Relaxed structures: Hf2CN

One point defect at a time was put into Hf2CN: Hf vacancy (site 1 of 3); Hf vacancy (site 2 of 3). The perfect cell has 24 atoms. Its lattice was held, and the atoms relaxed.

Hf2CN (C2/m), relaxed in PBE:
{"group": "C2/m", "cell": {"a": 16.616, "b": 3.203, "c": 5.513, "beta": 90.02}, "sites": [["C", "2a", 0, 0, 0], ["C", "4i", 0.1658, 0.5, 0.4999], ["Hf", "4i", 0.0558, 0.5, 0.2471], ["Hf", "4i", 0.1108, 0, 0.7463], ["Hf", "4i", 0.2223, 0, 0.2544], ["N", "2c", 0, 0, 0.5], ["N", "4i", 0.1676, 0.5, 0.9998]]}

A neutral Hf vacancy (site 1 of 3) in Hf2CN (C2/m), 24-atom cell, relaxed in PBE:
23
Lattice="0.0008 3.2033 5.5135 0.0008 -3.2033 5.5135 8.3082 -1.6016 0.0011" pbc="T T T"
Hf 4.655 -1.55 1.381
Hf 1.779 -0.007 1.411
C 2.765 -1.591 2.751
N 0.041 -0.092 2.804
C 5.5 0.004 2.828
Hf 6.497 -1.6 4.098
Hf 3.671 0.002 4.115
Hf 0.927 1.601 4.102
Hf 0.94 -1.602 4.216
N 5.37 -3.202 5.456
N 2.776 -1.605 5.534
C 0.026 0.05 5.476
N 5.534 -0.002 5.547
N 2.78 1.604 5.516
C 0.017 3.155 5.475
Hf 4.659 -1.653 6.886
Hf 1.783 0.005 6.926
Hf 7.432 -0.001 6.896
C 2.748 -1.613 8.244
C 5.593 0 8.261
N 0.05 0.089 8.317
Hf 6.498 -1.602 9.613
Hf 3.68 0.001 9.607

A neutral Hf vacancy (site 2 of 3) in Hf2CN (C2/m), 24-atom cell, relaxed in PBE:
23
Lattice="0.0008 3.2033 5.5135 0.0008 -3.2033 5.5135 8.3082 -1.6016 0.0011" pbc="T T T"
C 0.053 -0.001 0.06
Hf 4.624 -1.602 1.328
Hf 1.864 -0.002 1.41
C 5.535 -0.047 2.729
C 2.771 -1.606 2.757
N 8.299 -1.601 2.778
Hf 0.892 -1.652 4.139
Hf 6.419 -1.6 4.118
Hf 3.754 -0.005 4.119
Hf 0.881 1.655 4.137
N 2.769 -1.61 5.514
C 8.274 -1.602 5.495
N 2.796 1.611 5.493
N 5.469 -3.112 5.566
N 5.458 -0.092 5.566
Hf 7.353 -3.201 6.872
Hf 1.865 -0.001 6.904
Hf 7.357 -0.003 6.881
Hf 4.612 -1.6 6.966
N 0.133 -0.002 8.197
C 5.547 0.046 8.243
C 2.767 -1.597 8.294
Hf 3.754 0.006 9.634
